Computed properties of SnBiSe3 (P21/m)

The starting structure is a calculated one from the Alexandria database (agm005819567).

Method
The geometry is from r2SCAN (our DFT code, 500 eV cutoff) under symmetry constraints. Values from PBEsol (our DFT code) and the machine-learned potential PET-OMat-S follow a separate relaxation.

Computing times, on virtual CPUs of a shared AMD EPYC server
Method | k-points | One run
r2SCAN (our DFT code) | 5×9×3 | 1.8 min on 1 CPU
r2SCAN (VASP) | 5×9×3 | not given
PBEsol (our DFT code) | 5×9×3 | 63 s on 1 CPU
r2SCAN+D3(BJ)+SOC (our DFT code) | 5×9×3 | 94 s on 4 CPUs
MS1 (VASP) | 5×9×3 | not given
HSE06 (our DFT code) | 5×9×3 | 68 s on 8 CPUs
PET-OMat-S | n/a | under 1 s on 1 CPU
One run is the wall time to compute the 10-atom cell from scratch, at fixed geometry with those k-points, plus any analysis of its bands, orbitals and charges, which differs between methods.

The density of states is a broadened average over interpolated bands, and can be 20% or more from the value at the Fermi level itself.

Properties
Formation energy (eV/atom): r2SCAN gives −0.368, PBEsol gives −0.336, PET-OMat-S gives −0.338
Volume per atom (Å³): r2SCAN gives 29.44, PBEsol gives 28.20, PET-OMat-S gives 30.13
Bulk modulus (GPa): PBEsol gives 31, PET-OMat-S gives 25
Density of states at E_F (states/eV per atom): r2SCAN gives 0.37, PBEsol gives 0.36
Shear modulus (GPa): PBEsol gives 12, PET-OMat-S gives 11
Debye temperature from elasticity (K): PBEsol gives 149, PET-OMat-S gives 141
Highest phonon at Γ (cm⁻¹): PBEsol gives 196, PET-OMat-S gives 188

It has no band gap in r2SCAN, and the states at the Fermi level are mainly Se p and Sn s. It has none in HSE06 either.

Stability
At 0 K, PBEsol finds no imaginary vibration at the zone centre, though PET-OMat-S finds a vibration that is very soft or unstable.

Structure
Monoclinic, P21/m (No. 11), with a = 6.923 Å, b = 4.064 Å, c = 10.606 Å, β = 99.4°
Se 2e (0.463, 1/4, 0.6656), 2e (0.251, 1/4, 0.9869), 2e (0.050, 1/4, 0.3508)
Sn 2e (0.729, 1/4, 0.4836)
Bi 2e (0.140, 3/4, 0.1480)